Fe5CoPtNi (P4/mmm)

The starting structure is that of Fe3Pt (P4/mmm), with 1/2 of the Pt replaced by Co and 1/6 of the Fe replaced by Ni in one ordered arrangement.

Method
GPAW relaxed the cell in PBEsol, with GPAW's PBE PAW data sets, plane waves to 650 eV, Gaussian smearing of 0.1 eV. That geometry also served for r2SCAN (VASP). A copy was also relaxed with the machine-learned potential MACE-MPA-0.

Computing times, on virtual CPUs of a shared server
Method | k-points | One run
PBEsol (GPAW) | 11×11×5 | 6.6 min on 8 CPUs
r2SCAN (VASP) | 11×11×5 | not given
MACE-MPA-0 | n/a | under 1 s on 1 CPU
One run is the wall time to compute the 8-atom cell from scratch, at fixed geometry with those k-points, plus any analysis of its bands, orbitals and charges, which differs between methods.

The density of states is a broadened average over interpolated bands, and can be 20% or more from the value at the Fermi level itself. Bulk Fe5CoPtNi was computed with parallel spins. At its relaxed geometry under PBEsol, the lower of two antiparallel starts ends within 15 meV per magnetic atom, so the true order is left open. The k-mesh alone can make changes of about 3% in the density of states, so its trend here is hardly resolved.

Properties
Formation energy (eV/atom): PBEsol gives −0.016, MACE-MPA-0 gives −0.027
Spin moment per atom (μB): PBEsol gives 1.91, r2SCAN gives 2.10
Volume per atom (Å³): PBEsol gives 11.71, MACE-MPA-0 gives 12.38
Bulk modulus (GPa): MACE-MPA-0 gives 170
Density of states at E_F (states/eV per atom): PBEsol gives 1.01, r2SCAN gives 0.81

It has no band gap in PBEsol, and the states at the Fermi level are mainly Fe d. The force field EAM has no result, as it relaxes the parent to another structure.

Stability
At 0 K, MACE-MPA-0 finds no imaginary vibration in a supercell of 32 atoms.

Structure
Tetragonal, P4/mmm (No. 123), with a = 3.596 Å, c = 7.246 Å
Fe 4i (0, 1/2, 0.233), 1b (0, 0, 1/2)
Co 1c (1/2, 1/2, 0)
Ni 1a (0, 0, 0)
Pt 1d (1/2, 1/2, 1/2)